Nd4FeIn (F-43m)

The starting structure is that of Y4IrIn (F-43m), with Y replaced by Nd, and Ir replaced by Fe.

VASP relaxed the atoms and the lattice in PBE, with PBE PAW potentials (Fe_pv, In_d, Nd_3), a 520 eV cutoff, Gaussian smearing of 0.1 eV and 3×3×3 k-points along the computed cell's own vectors. The spins are collinear and spin–orbit coupling is left out, so no moment has an orbital part. An atom's moment is the part within a sphere round it, so the atoms' moments needn't add up to the cell's. In a test, a search of spin orders like the one below ended with antiparallel spins for three in four known antiferromagnets, and with parallel ones for seven in eight ferromagnets.

Computing times, on virtual CPUs of a shared Intel Xeon server
Method | k-points | Work | Runs | Total CPU time
PBE (VASP) | 3×3×3 | 1 cell of 24 atoms, relaxed | 4 | 6.6 h
A total includes any relaxation, mostly from another method's geometry, and further runs for band edges, spin states, other properties or references, whose cells and meshes can differ.

The 4f electrons of Nd are frozen in the core, as in Nd³⁺, so no computed moment includes theirs. By Hund's rules the free ion has 3.27 μB, from spin and orbit together, and a crystal's field can lower that. The PBE formation energy is against the pure elements, each relaxed by the same method, and has no fitted corrections. In a test on known compounds, such values lay typically 0.05 eV per atom from measured enthalpies, and over 0.18 in one case of ten. It doesn't show whether the crystal is stable against other compounds.

The crystal is cubic, F-43m (No. 216), with a = 13.895 Å. These and the sites are of the conventional cell, and the computed one has 24 atoms.

Element | Site | Position | Spin moment in PBE, without the 4f electrons of Nd (μB)
Fe | 16e | 0.1139, 0.1139, 0.6139 | 0.24
In | 16e | 0.1693, 0.1693, 0.1693 | 0.00
Nd | 24g | 0.0589, 1/4, 3/4 | −0.02
Nd | 24f | 0, 0, 0.1914 | −0.01
Nd | 16e | 0.0962, 0.0962, 0.4038 | −0.03

Net spin moment of the 24-atom cell, without the 4f electrons of Nd: PBE gives 0.26 μB
Formation energy: PBE gives −0.140 eV/atom
Volume: PBE gives 27.95 Å³ per atom

In PBE the state given has parallel spins, and no gap or one of under 0.1 eV. Its spins started with sizes of 3 μB on Fe. The crystal was first relaxed from a start with parallel spins, and two other patterns of signs were then tried at that geometry. The first state is the one given. The nearest other had antiparallel spins that cancel, and lay within 1 meV per atom of Fe of it, above or below. So small a difference leaves the true order open. The relaxation kept the symmetry of the atoms and their starting spins. Any distortions of under 0.02 Å were then averaged out.